Relaxed structures: MgZrN2

Films of MgZrN2 with (101) faces were cut to different thicknesses. Each has the bulk's composition, and bare surfaces. Indices refer to the conventional cell of the ordered crystal (I41/amd). On the cubic axes of the simpler crystal in which Mg and Zr aren't told apart, (101) is of the type {210}. The in-plane lattice was held at the bulk's, and all atoms relaxed.

MgZrN2 (I41/amd), relaxed in r2SCAN (our DFT code):
{"group": "I4_1/amd", "origin": 2, "cell": {"a": 4.458, "c": 9.209}, "sites": [["Mg", "4b", 0, 0.25, 0.375], ["N", "8e", 0, 0.25, 0.1152], ["Zr", "4a", 0, 0.25, 0.875]]}

MgZrN2 (I41/amd), relaxed in LDA (our DFT code):
{"group": "I4_1/amd", "origin": 2, "cell": {"a": 4.409, "c": 9.07}, "sites": [["Mg", "4b", 0, 0.25, 0.375], ["N", "8e", 0, 0.25, 0.1161], ["Zr", "4a", 0, 0.25, 0.875]]}

MgZrN2 (I41/amd), relaxed in r2SCAN+SOC (our DFT code):
{"group": "I4_1/amd", "origin": 2, "cell": {"a": 4.457, "c": 9.208}, "sites": [["Mg", "4b", 0, 0.25, 0.375], ["N", "8e", 0, 0.25, 0.1152], ["Zr", "4a", 0, 0.25, 0.875]]}

The (101) surface of MgZrN2 (I41/amd), 4.0 Å film, relaxed in r2SCAN (our DFT code):
8
Lattice="4.4576 0 0 -2.2288 5.1151 0 0 0 15.9969" pbc="T T F"
N 0 3.538 6.521
Mg 2.229 3.522 6.541
N 2.229 1.937 7.929
Zr 0 2.002 7.959
Zr 0 4.94 8.038
N 2.229 5.005 8.068
N 0 3.405 9.476
Mg 2.229 3.421 9.456

The (101) surface of MgZrN2 (I41/amd), 4.0 Å film, relaxed in PBEsol (Quantum ESPRESSO):
8
Lattice="4.4409 0 0 -2.2205 5.0873 0 0 0 15.9969" pbc="T T F"
N 0 3.594 6.532
Mg 2.22 3.563 6.545
N 2.22 1.922 7.847
Zr 0 1.988 7.911
Zr 0 4.917 8.086
N 2.22 4.983 8.149
N 0 3.311 9.465
Mg 2.22 3.342 9.452

The (101) surface of MgZrN2 (I41/amd), 4.0 Å film, relaxed in LDA (our DFT code):
8
Lattice="4.4088 0 0 -2.2044 5.0422 0 0 0 15.9969" pbc="T T F"
N 0 3.582 6.544
Mg 2.204 3.547 6.559
N 2.204 1.911 7.832
Zr 0 1.967 7.896
Zr 0 4.877 8.101
N 2.204 4.933 8.165
Mg 2.204 3.297 9.438
N 0 3.262 9.453

The (101) surface of MgZrN2 (I41/amd), 4.0 Å film, relaxed in r2SCAN+SOC (our DFT code):
8
Lattice="4.4575 0 0 -2.2288 5.1152 0 0 0 15.9969" pbc="T T F"
N 0 3.52 6.521
Mg 2.229 3.508 6.54
N 2.229 1.938 7.948
Zr 0 2.003 7.97
Zr 0 4.94 8.027
N 2.229 5.005 8.049
N 0 3.423 9.476
Mg 2.229 3.435 9.457

The (101) surface of MgZrN2 (I41/amd), 4.0 Å film, relaxed in HSE06 (our DFT code) (doubtful):
8
Lattice="4.4399 0 0 -2.22 5.1083 0 0 0 15.9969" pbc="T T F"
N 0 3.473 6.528
Mg 2.22 3.472 6.546
N 2.22 1.929 7.992
Zr 0 2.003 7.994
Zr 0 4.93 8.002
N 2.22 5.005 8.005
N 0 3.46 9.468
Mg 2.22 3.462 9.45

The (101) surface of MgZrN2 (I41/amd), 8.0 Å film, relaxed in r2SCAN (our DFT code):
16
Lattice="4.4576 0 0 -2.2288 5.1151 0 0 0 19.9927" pbc="T T F"
N 0 3.844 6.619
Mg 2.229 3.793 6.663
N 2.229 1.909 7.59
Zr 0 2.049 7.632
Zr 0 5.034 8.371
N 2.229 5.06 8.424
N 0 2.984 9.46
Mg 2.229 2.954 9.541
Mg 0 0.822 10.452
N 2.229 0.793 10.533
N 2.229 3.832 11.569
Zr 0 3.858 11.622
Zr 2.229 1.728 12.36
N 0 1.868 12.403
Mg 2.229 5.099 13.33
N 0 5.048 13.374

The (101) surface of MgZrN2 (I41/amd), 8.0 Å film, relaxed in PBEsol (Quantum ESPRESSO):
16
Lattice="4.4409 0 0 -2.2205 5.0873 0 0 0 19.9927" pbc="T T F"
N 0 3.823 6.629
Mg 2.22 3.775 6.666
N 2.22 1.89 7.589
Zr 0 2.03 7.642
Zr 0 5.002 8.381
N 2.22 5.032 8.434
Mg 2.22 2.938 9.539
N 0 2.968 9.462
Mg 0 0.818 10.453
N 2.22 0.789 10.53
Zr 0 3.842 11.611
N 2.22 3.811 11.558
Zr 2.22 1.726 12.35
N 0 1.866 12.404
Mg 2.22 5.068 13.327
N 0 5.021 13.363

The (101) surface of MgZrN2 (I41/amd), 8.0 Å film, relaxed in LDA (our DFT code):
16
Lattice="4.4088 0 0 -2.2044 5.0422 0 0 0 19.9927" pbc="T T F"
Mg 2.204 3.744 6.697
N 0 3.792 6.656
N 2.204 1.879 7.614
Zr 0 2.006 7.654
Zr 0 4.956 8.402
N 2.204 4.981 8.454
N 0 2.936 9.468
Mg 2.204 2.911 9.543
Mg 0 0.812 10.449
N 2.204 0.787 10.525
N 2.204 3.784 11.538
Zr 0 3.809 11.59
Zr 2.204 1.717 12.339
N 0 1.844 12.379
N 0 4.973 13.337
Mg 2.204 5.021 13.295

The (101) surface of MgZrN2 (I41/amd), 8.0 Å film, relaxed in r2SCAN+SOC (our DFT code):
16
Lattice="4.4575 0 0 -2.2288 5.1152 0 0 0 19.9927" pbc="T T F"
N 0 3.844 6.619
Mg 2.229 3.793 6.663
N 2.229 1.909 7.59
Zr 0 2.049 7.632
Zr 0 5.034 8.371
N 2.229 5.06 8.423
N 0 2.984 9.46
Mg 2.229 2.954 9.541
Mg 0 0.823 10.452
N 2.229 0.793 10.533
N 2.229 3.832 11.569
Zr 0 3.858 11.622
Zr 2.229 1.728 12.36
N 0 1.868 12.402
Mg 2.229 5.099 13.33
N 0 5.048 13.374

The (101) surface of MgZrN2 (I41/amd), 8.0 Å film, relaxed in HSE06 (our DFT code):
16
Lattice="4.4399 0 0 -2.22 5.1083 0 0 0 19.9927" pbc="T T F"
N 0 3.837 6.632
Mg 2.22 3.787 6.674
N 2.22 1.902 7.596
Zr 0 2.054 7.643
Zr 0 5.029 8.376
N 2.22 5.065 8.42
N 0 2.99 9.46
Mg 2.22 2.951 9.543
Mg 0 0.821 10.45
N 2.22 0.782 10.532
N 2.22 3.815 11.572
Zr 0 3.851 11.617
Zr 2.22 1.718 12.35
N 0 1.869 12.397
Mg 2.22 5.093 13.319
N 0 5.043 13.36

The (101) surface of MgZrN2 (I41/amd), 12.0 Å film, relaxed in r2SCAN (our DFT code):
24
Lattice="4.4576 0 0 -2.2288 5.1151 0 0 0 23.9885" pbc="T T F"
N 0 3.832 6.614
Mg 2.229 3.789 6.663
N 2.229 1.907 7.59
Zr 0 2.038 7.625
Zr 0 5.039 8.359
N 2.229 5.065 8.399
N 0 2.966 9.465
Mg 2.229 2.904 9.553
Mg 0 0.82 10.501
N 2.229 0.771 10.54
N 2.229 3.825 11.513
Zr 0 3.921 11.487
Zr 2.229 1.804 12.501
N 0 1.901 12.476
N 0 4.955 13.448
Mg 2.229 4.905 13.487
Mg 0 2.822 14.435
N 2.229 2.76 14.524
N 0 0.661 15.59
Zr 2.229 0.687 15.629
Zr 2.229 3.688 16.364
N 0 3.819 16.398
Mg 0 1.937 17.325
N 2.229 1.893 17.375

The (101) surface of MgZrN2 (I41/amd), 12.0 Å film, relaxed in PBEsol (Quantum ESPRESSO):
24
Lattice="4.4409 0 0 -2.2205 5.0873 0 0 0 23.9885" pbc="T T F"
N 0 3.811 6.633
Mg 2.22 3.77 6.675
N 2.22 1.886 7.595
Zr 0 2.017 7.643
Zr 0 5.004 8.381
N 2.22 5.034 8.423
N 0 2.949 9.474
Mg 2.22 2.891 9.558
Mg 0 0.816 10.507
N 2.22 0.766 10.545
N 2.22 3.802 11.515
Zr 0 3.898 11.494
Zr 2.22 1.797 12.495
N 0 1.892 12.473
N 0 4.929 13.443
Mg 2.22 4.879 13.482
Mg 0 2.804 14.431
N 2.22 2.746 14.515
N 0 0.661 15.566
Zr 2.22 0.691 15.608
Zr 2.22 3.677 16.345
N 0 3.809 16.393
Mg 0 1.925 17.314
N 2.22 1.884 17.355

The (101) surface of MgZrN2 (I41/amd), 12.0 Å film, relaxed in LDA (our DFT code):
24
Lattice="4.4088 0 0 -2.2044 5.0422 0 0 0 23.9885" pbc="T T F"
Mg 2.204 3.736 6.722
N 0 3.778 6.676
N 2.204 1.872 7.637
Zr 0 1.991 7.67
Zr 0 4.956 8.417
N 2.204 4.98 8.459
N 0 2.915 9.495
Mg 2.204 2.865 9.577
Mg 0 0.809 10.519
N 2.204 0.763 10.554
N 2.204 3.773 11.517
Zr 0 3.861 11.497
Zr 2.204 1.783 12.492
N 0 1.871 12.471
N 0 4.881 13.435
Mg 2.204 4.835 13.47
Mg 0 2.779 14.412
N 2.204 2.729 14.493
N 0 0.664 15.529
Zr 2.204 0.688 15.571
Zr 2.204 3.653 16.318
N 0 3.772 16.352
Mg 0 1.908 17.267
N 2.204 1.866 17.313

The (101) surface of MgZrN2 (I41/amd), 12.0 Å film, relaxed in r2SCAN+SOC (our DFT code):
24
Lattice="4.4575 0 0 -2.2288 5.1152 0 0 0 23.9885" pbc="T T F"
N 0 3.832 6.614
Mg 2.229 3.789 6.663
N 2.229 1.907 7.59
Zr 0 2.038 7.625
Zr 0 5.039 8.359
N 2.229 5.065 8.399
N 0 2.966 9.465
Mg 2.229 2.904 9.553
Mg 0 0.82 10.501
N 2.229 0.771 10.54
N 2.229 3.825 11.513
Zr 0 3.921 11.487
Zr 2.229 1.804 12.501
N 0 1.901 12.476
N 0 4.955 13.448
Mg 2.229 4.905 13.487
Mg 0 2.822 14.435
N 2.229 2.76 14.524
N 0 0.661 15.59
Zr 2.229 0.687 15.629
Zr 2.229 3.688 16.364
N 0 3.819 16.398
Mg 0 1.937 17.325
N 2.229 1.893 17.375

The (101) surface of MgZrN2 (I41/amd), 12.0 Å film, relaxed in HSE06 (our DFT code):
24
Lattice="4.4399 0 0 -2.22 5.1083 0 0 0 23.9885" pbc="T T F"
N 0 3.83 6.634
Mg 2.22 3.787 6.681
N 2.22 1.904 7.601
Zr 0 2.046 7.641
Zr 0 5.037 8.371
N 2.22 5.074 8.402
N 0 2.977 9.47
Mg 2.22 2.901 9.561
Mg 0 0.82 10.506
N 2.22 0.764 10.547
N 2.22 3.813 11.52
Zr 0 3.917 11.489
Zr 2.22 1.801 12.5
N 0 1.905 12.469
N 0 4.954 13.441
Mg 2.22 4.898 13.483
Mg 0 2.817 14.427
N 2.22 2.741 14.519
N 0 0.644 15.586
Zr 2.22 0.681 15.617
Zr 2.22 3.672 16.348
N 0 3.814 16.387
Mg 0 1.931 17.307
N 2.22 1.888 17.355

The (101) surface of MgZrN2 (I41/amd), 16.0 Å film, relaxed in r2SCAN (our DFT code):
32
Lattice="4.4576 0 0 -2.2288 5.1151 0 0 0 27.9843" pbc="T T F"
N 0 3.836 6.606
Mg 2.229 3.793 6.655
N 2.229 1.911 7.583
Zr 0 2.042 7.617
Zr 0 5.043 8.354
N 2.229 5.068 8.392
Mg 2.229 2.912 9.541
N 0 2.971 9.456
Mg 0 0.828 10.498
N 2.229 0.772 10.532
N 2.229 3.832 11.511
Zr 0 3.923 11.48
Zr 2.229 1.828 12.485
N 0 1.916 12.456
Mg 2.229 4.875 13.499
N 0 4.951 13.451
N 2.229 2.724 14.534
Mg 0 2.8 14.485
N 0 0.643 15.528
Zr 2.229 0.732 15.5
N 0 3.843 16.473
Zr 2.229 3.751 16.504
Mg 0 1.732 17.487
N 2.229 1.787 17.453
Mg 0 4.763 18.443
N 2.229 4.704 18.528
N 0 2.607 19.592
Zr 2.229 2.632 19.631
Zr 0 0.518 20.367
N 2.229 0.649 20.401
Mg 0 3.882 21.329
N 2.229 3.839 21.378

The (101) surface of MgZrN2 (I41/amd), 16.0 Å film, relaxed in PBEsol (Quantum ESPRESSO):
32
Lattice="4.4409 0 0 -2.2205 5.0873 0 0 0 27.9843" pbc="T T F"
N 0 3.812 6.634
Mg 2.22 3.771 6.675
N 2.22 1.886 7.596
Zr 0 2.018 7.643
Zr 0 5.005 8.383
N 2.22 5.034 8.424
N 0 2.95 9.473
Mg 2.22 2.894 9.554
Mg 0 0.819 10.511
N 2.22 0.764 10.545
N 2.22 3.807 11.521
Zr 0 3.897 11.493
Zr 2.22 1.816 12.489
N 0 1.904 12.463
Mg 2.22 4.848 13.5
N 0 4.922 13.453
N 2.22 2.711 14.531
Mg 0 2.785 14.484
N 0 0.642 15.521
Zr 2.22 0.73 15.495
Zr 2.22 3.736 16.491
N 0 3.826 16.463
N 2.22 1.782 17.439
Mg 0 1.726 17.473
Mg 0 4.739 18.43
N 2.22 4.683 18.511
N 0 2.599 19.56
Zr 2.22 2.629 19.601
Zr 0 0.528 20.341
N 2.22 0.659 20.388
Mg 0 3.862 21.309
N 2.22 3.822 21.35

The (101) surface of MgZrN2 (I41/amd), 16.0 Å film, relaxed in LDA (our DFT code):
32
Lattice="4.4088 0 0 -2.2044 5.0422 0 0 0 27.9843" pbc="T T F"
Mg 2.204 3.735 6.737
N 0 3.777 6.692
N 2.204 1.871 7.653
Zr 0 1.989 7.686
Zr 0 4.954 8.435
N 2.204 4.978 8.476
N 0 2.914 9.51
Mg 2.204 2.866 9.59
Mg 0 0.81 10.539
N 2.204 0.758 10.569
N 2.204 3.776 11.538
Zr 0 3.858 11.512
Zr 2.204 1.798 12.501
N 0 1.88 12.478
Mg 2.204 4.804 13.504
N 0 4.872 13.461
N 2.204 2.693 14.524
Mg 0 2.761 14.481
N 0 0.644 15.506
Zr 2.204 0.725 15.483
N 0 3.79 16.446
Zr 2.204 3.707 16.472
Mg 0 1.713 17.446
N 2.204 1.765 17.415
Mg 0 4.699 18.395
N 2.204 4.652 18.474
N 0 2.588 19.508
Zr 2.204 2.611 19.549
Zr 0 0.534 20.298
N 2.204 0.652 20.331
Mg 0 3.831 21.247
N 2.204 3.789 21.293

The (101) surface of MgZrN2 (I41/amd), 16.0 Å film, relaxed in r2SCAN+SOC (our DFT code):
32
Lattice="4.4575 0 0 -2.2288 5.1152 0 0 0 27.9843" pbc="T T F"
N 0 3.837 6.606
Mg 2.229 3.793 6.655
N 2.229 1.911 7.583
Zr 0 2.042 7.617
Zr 0 5.043 8.354
N 2.229 5.068 8.392
Mg 2.229 2.912 9.541
N 0 2.971 9.456
Mg 0 0.828 10.498
N 2.229 0.772 10.532
N 2.229 3.832 11.511
Zr 0 3.924 11.48
Zr 2.229 1.828 12.485
N 0 1.917 12.456
Mg 2.229 4.875 13.499
N 0 4.951 13.451
N 2.229 2.724 14.534
Mg 0 2.8 14.485
N 0 0.643 15.528
Zr 2.229 0.732 15.5
N 0 3.843 16.473
Zr 2.229 3.751 16.504
Mg 0 1.731 17.487
N 2.229 1.787 17.453
Mg 0 4.763 18.443
N 2.229 4.704 18.528
N 0 2.607 19.592
Zr 2.229 2.632 19.63
Zr 0 0.518 20.367
N 2.229 0.648 20.401
Mg 0 3.882 21.329
N 2.229 3.838 21.378

The (101) surface of MgZrN2 (I41/amd), 16.0 Å film, relaxed in HSE06 (our DFT code):
32
Lattice="4.4399 0 0 -2.22 5.1083 0 0 0 27.9843" pbc="T T F"
N 0 3.839 6.633
Mg 2.22 3.796 6.68
N 2.22 1.913 7.6
Zr 0 2.054 7.639
Zr 0 5.045 8.372
N 2.22 5.082 8.403
N 0 2.987 9.468
Mg 2.22 2.913 9.556
Mg 0 0.832 10.509
N 2.22 0.771 10.546
N 2.22 3.824 11.524
Zr 0 3.923 11.488
Zr 2.22 1.828 12.49
N 0 1.926 12.456
N 0 4.955 13.449
Mg 2.22 4.869 13.501
N 2.22 2.71 14.535
Mg 0 2.795 14.484
N 0 0.631 15.529
Zr 2.22 0.728 15.494
Zr 2.22 3.742 16.496
N 0 3.841 16.46
N 2.22 1.785 17.439
Mg 0 1.724 17.475
Mg 0 4.752 18.428
N 2.22 4.678 18.517
N 0 2.583 19.582
Zr 2.22 2.619 19.612
Zr 0 0.502 20.345
N 2.22 0.644 20.384
Mg 0 3.869 21.305
N 2.22 3.826 21.352
